Magnetic moments of Fe6HgSi4 (R-3m)

The starting structure is that of LiFe6Ge4 (R-3m), with Li replaced by Hg, and Ge replaced by Si.

VASP relaxed the atoms and the lattice in PBE, with PBE PAW potentials (Si, Fe_pv, Hg), a 520 eV cutoff, Gaussian smearing of 0.1 eV and 6×6×6 k-points along the computed cell's own vectors. The spins are collinear and spin–orbit coupling is left out, so no moment has an orbital part. An atom's moment is the part within a sphere round it, so the atoms' moments needn't add up to the cell's. In a test, such moments on V to Ni lay typically 0.2 to 0.4 μB from measured ordered moments. In a test, a search of spin orders like the one below ended with antiparallel spins for three in four known antiferromagnets, and with parallel ones for seven in eight ferromagnets.

Computing times, on virtual CPUs of a shared server
Method | k-points | Work | Runs | Total CPU time
PBE (VASP) | 6×6×6 | 1 cell of 22 atoms, relaxed | 9 | 8.9 h
A total includes any relaxation, mostly from another method's geometry, and further runs for band edges, spin states, other properties or references, whose cells and meshes can differ.

A machine-learned potential finds that the relaxed structure, once disturbed, distorts and gains about 21 meV per atom or more. The PBE formation energy is against the pure elements, each relaxed by the same method, and has no fitted corrections. In a test on known compounds, such values lay typically 0.05 eV per atom from measured enthalpies, and over 0.18 in one case of ten. It doesn't show whether the crystal is stable against other compounds.

The crystal is trigonal (R-3m). Its 22-atom cell in POSCAR format:
Fe6HgSi4
1.0
-2.4887 4.3105 0
2.4887 4.3105 0
-2.4887 1.4368 -12.8976
Si Fe Hg
8 12 2
Direct
0.8657 0.5672 0.7015
0.6679 0.666 0.9981
0.3321 0.834 0.5019
0.1343 0.9328 0.7985
0.8657 0.0672 0.2015
0.6679 0.166 0.4981
0.3321 0.334 0.0019
0.1343 0.4328 0.2985
0.1089 0.4456 0.8473
0.4018 0.0544 0.6527
0.4018 0.5438 0.6527
0.8911 0.0544 0.6527
0.5982 0.9562 0.8473
0.5982 0.4456 0.8473
0.1089 0.9456 0.3473
0.4018 0.5544 0.1527
0.4018 0.0438 0.1527
0.8911 0.5544 0.1527
0.5982 0.4562 0.3473
0.5982 0.9456 0.3473
0 0 0
0 0.5 0.5

Spin moments in μB, in the same order of atoms:
PBE: −0.09 −0.02 −0.02 −0.09 0.09 0.02 0.02 0.09 1.79 1.79 1.79 1.79 1.79 1.79 −1.79 −1.79 −1.79 −1.79 −1.79 −1.79 0.00 0.00

Net spin moment of the 22-atom cell: PBE gives 0.00 μB
Formation energy: PBE gives −0.072 eV/atom
Volume: PBE gives 12.58 Å³ per atom

In PBE the state given has antiparallel spins that cancel, and no gap or one of under 0.1 eV. Its spins started with sizes of 3 μB on Fe. The cell was doubled to hold this order. The crystal was first relaxed from a start with parallel spins, and two other patterns of signs were then tried at that geometry. The lower lay 24 meV per atom of Fe below the first state, so it was relaxed in its turn and is the one given. The first had parallel spins, with a net moment of 18.48 μB for this cell. An order that wasn't tried may lie lower. The relaxation kept the symmetry of the atoms and their starting spins. Any distortions of under 0.02 Å were then averaged out.